Relaxed structures: Co4GeSi3

A uniaxial stress strained Co4GeSi3 along [1-100]. Positive strain is tensile. Indices refer to the conventional cell of the ordered crystal (R3). On the cubic axes of the simpler crystal in which Si and Ge aren't told apart, [1-100] is of the type <211>. The atoms and the rest of the lattice relaxed, so that the only stress is the imposed one.

Co4GeSi3 (R3), -2% uniaxial strain along [1-100], relaxed in PBE (GPAW):
8
Lattice="1.795 -3.1855 2.622 1.7943 3.1864 2.6236 -3.5824 0.001 2.6181" pbc="T T T"
Ge 0 0.003 1.226
Co 1.289 -0.894 3.023
Co -1.395 -0.695 3.01
Co 0.119 1.589 3.013
Si -0.235 -1.567 4.822
Si 1.446 0.575 4.83
Si -1.208 0.998 4.826
Co 0.012 -0.001 6.703

Co4GeSi3 (R3), -1% uniaxial strain along [1-100], relaxed in PBE (GPAW):
8
Lattice="1.812 -3.1767 2.6139 1.8118 3.1771 2.6146 -3.6201 0.0004 2.6117" pbc="T T T"
Ge 0 0.001 1.224
Co 1.303 -0.892 3.009
Co -1.412 -0.695 3.003
Co 0.116 1.587 3.004
Si -0.238 -1.565 4.81
Si 1.46 0.574 4.814
Si -1.22 0.994 4.812
Co 0.006 -0.001 6.684

Co4GeSi3 (R3), +1% uniaxial strain along [1-100], relaxed in PBE (GPAW):
8
Lattice="1.8458 -3.1591 2.5983 1.8457 3.1586 2.5978 -3.6959 -0.0001 2.6012" pbc="T T T"
Ge -0.001 -0.001 1.221
Co 1.331 -0.888 2.983
Co -1.447 -0.695 2.989
Co 0.108 1.584 2.988
Si -0.246 -1.561 4.788
Si 1.488 0.571 4.784
Si -1.245 0.987 4.786
Co -0.006 0.001 6.649

Co4GeSi3 (R3), +2% uniaxial strain along [1-100], relaxed in PBE (GPAW):
8
Lattice="1.8626 -3.1504 2.5907 1.862 3.1494 2.5898 -3.7343 0 2.5972" pbc="T T T"
Ge -0.002 -0.001 1.22
Co 1.344 -0.885 2.97
Co -1.465 -0.695 2.984
Co 0.103 1.582 2.981
Si -0.251 -1.559 4.778
Si 1.502 0.571 4.77
Si -1.258 0.983 4.774
Co -0.013 0.001 6.632

Co4GeSi3 (R3), +2% uniaxial strain along [1-100], other dimensions held, relaxed in PBE (GPAW):
8
Lattice="1.8655 -3.1678 2.606 1.8655 3.1678 2.606 -3.731 0 2.606" pbc="T T T"
Ge 0 -0.001 1.227
Co 1.35 -0.884 2.987
Co -1.457 -0.704 2.996
Co 0.102 1.59 2.995
Si -0.247 -1.565 4.801
Si 1.507 0.572 4.797
Si -1.251 0.991 4.798
Co -0.004 0.002 6.671
